Crystal record: TaB3 (R-3m)

This crystal was modelled from VB3 (R-3m) by replacing V by Ta.

We optimised the atoms and lattice with plane-wave r2SCAN in VASP, keeping the symmetry. We then ran RPA@r2SCAN (VASP) on the result. For comparison we relaxed it with the machine-learned potential PET-OMat-S.

Computing times, on virtual CPUs of a shared Intel Xeon server
Method | k-points | One run
r2SCAN (VASP) | 13×13×13 | 4.5 min on 2 CPUs
SCAN (VASP) | 13×13×13 | 7.9 min on 1 CPU
TM (VASP) | 13×13×13 | 2.9 min on 2 CPUs
HSE06 (VASP) | 10×10×10 | 30 min on 16 CPUs
RPA@r2SCAN (VASP) | n/a | 22 min on 16 CPUs
PET-OMat-S | n/a | under 1 s on 1 CPU
One run is the wall time to compute the 8-atom cell from scratch, at fixed geometry with those k-points, plus any analysis of its bands, orbitals and charges, which differs between methods. HSE06 (VASP) takes its exact exchange from every second k-point along each axis. The RPA's time for a cell covers about twenty starts of its program, on the primitive cell and several k-meshes, which count as one run.

The RPA's numerical error is about 5 meV per atom in a crystal with a clear gap and 15 in one without, or at times three times that, so it doesn't resolve smaller differences. The density of states is a broadened average over interpolated bands, and can be 20% or more from the value at the Fermi level itself.

Method | Formation energy (eV/atom) | Volume per atom (Å³) | Bulk modulus (GPa) | Density of states at E_F (states/eV per atom)
r2SCAN | −0.503 | 8.93 | n/a | 0.08
RPA@r2SCAN | −0.491 | n/a | n/a | n/a
PET-OMat-S | −0.412 | 8.99 | 267 | n/a

It has no band gap in r2SCAN, and the states at the Fermi level are mainly Ta d and B p. It has none in HSE06 either.

At 0 K, PET-OMat-S finds no imaginary vibration in a supercell of 32 atoms.

{"space_group": "R-3m (No. 166, hexagonal axes)", "abc_angstrom": [3.043, 3.043, 26.733], "angles": [90, 90, 120], "sites": [["B", "6c", 0, 0, 0.1467], ["B", "6c", 0, 0, 0.2116], ["B", "6c", 0, 0, 0.3337], ["Ta", "6c", 0, 0, 0.0624]]}